Crystal record: BaSrMgTe3 (Cmcm)

BaSrMgTe3 was built from BaCaMgTe3 (Cmcm) by replacing Ca by Sr.

r2SCAN: meta-GGA DFT (our DFT code), gave the structure
HSE06: hybrid DFT (our DFT code), at the r2SCAN geometry
PBEsol: plane-wave DFT (our DFT code), relaxed for itself

Computing times, on virtual CPUs of a shared AMD EPYC server
Method | k-points | One run
r2SCAN (our DFT code) | 6×6×2 | 76 s on 2 CPUs
PBEsol (our DFT code) | 6×6×2 | 63 s on 1 CPU
r2SCAN+D3(BJ)-ATM (our DFT code) | 6×6×2 | 58 s on 1 CPU
DD-PBE0 (VASP) | 3×3×1 | not given
HSE06 (our DFT code) | 3×3×1 | 28 s on 2 CPUs
One run is the wall time to compute the 12-atom cell from scratch, at fixed geometry with those k-points, plus any analysis of its bands, orbitals and charges, which differs between methods. One run of DD-PBE0 (VASP) leaves out the run for its permittivity.

Spin-orbit coupling is left out of the properties listed below, though the crystal holds Te.

The crystal is orthorhombic (Cmcm). Its primitive cell in extended XYZ format, in Å:
12
Lattice="-7.6826 0 2.3401 7.6826 0 2.3401 0 12.4966 0" pbc="T T T"
Mg 0.456 3.124 2.34
Mg -0.456 9.372 2.34
Sr 0 0 0
Sr 0 6.248 0
Te 6.481 3.124 2.34
Te -6.481 9.372 2.34
Te -2.164 7.198 2.34
Te 2.164 5.299 2.34
Te 2.164 0.95 2.34
Te -2.164 11.547 2.34
Ba -3.912 3.124 2.34
Ba 3.912 9.372 2.34

Ba has 6 Te at 3.58 Å; Sr has 6 Te at 3.33 to 3.35 Å; Mg has 4 Te at 2.76 to 2.87 Å.

Property | r2SCAN | HSE06 | PBEsol
Band gap (eV) | 2.08 | 2.39 | 1.49
Formation energy (eV/atom) | −1.703 | n/a | −1.430
Volume per atom (Å³) | 37.44 | n/a | 35.36
Mean static permittivity | 11.1 | n/a | n/a
Harmonic-mean electron mass (m_e) | 0.413 | n/a | 0.394
Harmonic-mean hole mass (m_e) | 0.54 | n/a | 0.44

In r2SCAN the gap is indirect; the valence edge is mainly Te p; the conduction edge is mainly Ba d and Sr d.

At 0 K, r2SCAN finds no imaginary vibration at the zone centre, though PBEsol finds it unstable against strain.